Relaxed structures: GaAl2PSb2

In GaAl2PSb2, every Sb atom was replaced by N or Bi. Each began in the structure of GaAl2PSb2, and the atoms and the lattice relaxed within its symmetry.

GaAl2PSb2 (P3m1), relaxed in LDA (CP2K):
{"group": "P3m1", "cell": {"a": 4.155, "c": 10.193}, "sites": [["Al", "1a", 0, 0, 0.9802], ["Al", "1c", "2/3", "1/3", 0.3332], ["Ga", "1b", "1/3", "2/3", 0.6843], ["P", "1a", 0, 0, 0.7501], ["Sb", "1b", "1/3", "2/3", 0.427], ["Sb", "1c", "2/3", "1/3", 0.0752]]}

GaAl2PN2 (P3m1), relaxed in r2SCAN (our DFT code):
{"group": "P3m1", "cell": {"a": 3.326, "c": 8.387}, "sites": [["Al", "1a", 0, 0, 0.0381], ["Al", "1c", "2/3", "1/3", 0.3307], ["Ga", "1b", "1/3", "2/3", 0.6274], ["N", "1b", "1/3", "2/3", 0.393], ["N", "1c", "2/3", "1/3", 0.1034], ["P", "1a", 0, 0, 0.7574]]}

GaAl2PN2 (P3m1), relaxed in PBEsol (our DFT code):
{"group": "P3m1", "cell": {"a": 3.309, "c": 8.427}, "sites": [["Al", "1a", 0, 0, 0.0394], ["Al", "1c", "2/3", "1/3", 0.3304], ["Ga", "1b", "1/3", "2/3", 0.6251], ["N", "1b", "1/3", "2/3", 0.3925], ["N", "1c", "2/3", "1/3", 0.1035], ["P", "1a", 0, 0, 0.7591]]}

GaAl2PN2 (P3m1), relaxed in LDA (CP2K):
{"group": "P3m1", "cell": {"a": 3.286, "c": 8.365}, "sites": [["Al", "1a", 0, 0, 0.0394], ["Al", "1c", "2/3", "1/3", 0.33], ["Ga", "1b", "1/3", "2/3", 0.6255], ["N", "1b", "1/3", "2/3", 0.3921], ["N", "1c", "2/3", "1/3", 0.1036], ["P", "1a", 0, 0, 0.7593]]}

GaAl2PBi2 (P3m1), relaxed in PBEsol (our DFT code):
{"group": "P3m1", "cell": {"a": 4.277, "c": 10.544}, "sites": [["Al", "1a", 0, 0, 0.9727], ["Al", "1c", "2/3", "1/3", 0.3322], ["Bi", "1b", "1/3", "2/3", 0.4312], ["Bi", "1c", "2/3", "1/3", 0.0737], ["Ga", "1b", "1/3", "2/3", 0.6912], ["P", "1a", 0, 0, 0.749]]}

GaAl2PBi2 (P3m1), relaxed in LDA (CP2K):
{"group": "P3m1", "cell": {"a": 4.235, "c": 10.404}, "sites": [["Al", "1a", 0, 0, 0.975], ["Al", "1c", "2/3", "1/3", 0.3327], ["Bi", "1b", "1/3", "2/3", 0.4295], ["Bi", "1c", "2/3", "1/3", 0.0735], ["Ga", "1b", "1/3", "2/3", 0.6894], ["P", "1a", 0, 0, 0.7499]]}

GaAl2PBi2 (P3m1), held on the lattice of GaAl2PSb2, relaxed in r2SCAN (our DFT code):
{"group": "P3m1", "cell": {"a": 4.207, "c": 10.312}, "sites": [["Al", "1a", 0, 0, 0.9745], ["Al", "1c", "2/3", "1/3", 0.3325], ["Bi", "1b", "1/3", "2/3", 0.4303], ["Bi", "1c", "2/3", "1/3", 0.074], ["Ga", "1b", "1/3", "2/3", 0.6898], ["P", "1a", 0, 0, 0.7489]]}

GaAl2PBi2 (P3m1), held on the lattice of GaAl2PSb2, relaxed in PBEsol (our DFT code):
{"group": "P3m1", "cell": {"a": 4.19, "c": 10.29}, "sites": [["Al", "1a", 0, 0, 0.9723], ["Al", "1c", "2/3", "1/3", 0.3323], ["Bi", "1b", "1/3", "2/3", 0.4323], ["Bi", "1c", "2/3", "1/3", 0.074], ["Ga", "1b", "1/3", "2/3", 0.6924], ["P", "1a", 0, 0, 0.7467]]}

GaAl2PBi2 (P3m1), held on the lattice of GaAl2PSb2, relaxed in LDA (CP2K):
{"group": "P3m1", "cell": {"a": 4.156, "c": 10.192}, "sites": [["Al", "1a", 0, 0, 0.9747], ["Al", "1c", "2/3", "1/3", 0.3327], ["Bi", "1b", "1/3", "2/3", 0.4303], ["Bi", "1c", "2/3", "1/3", 0.0738], ["Ga", "1b", "1/3", "2/3", 0.6902], ["P", "1a", 0, 0, 0.7483]]}
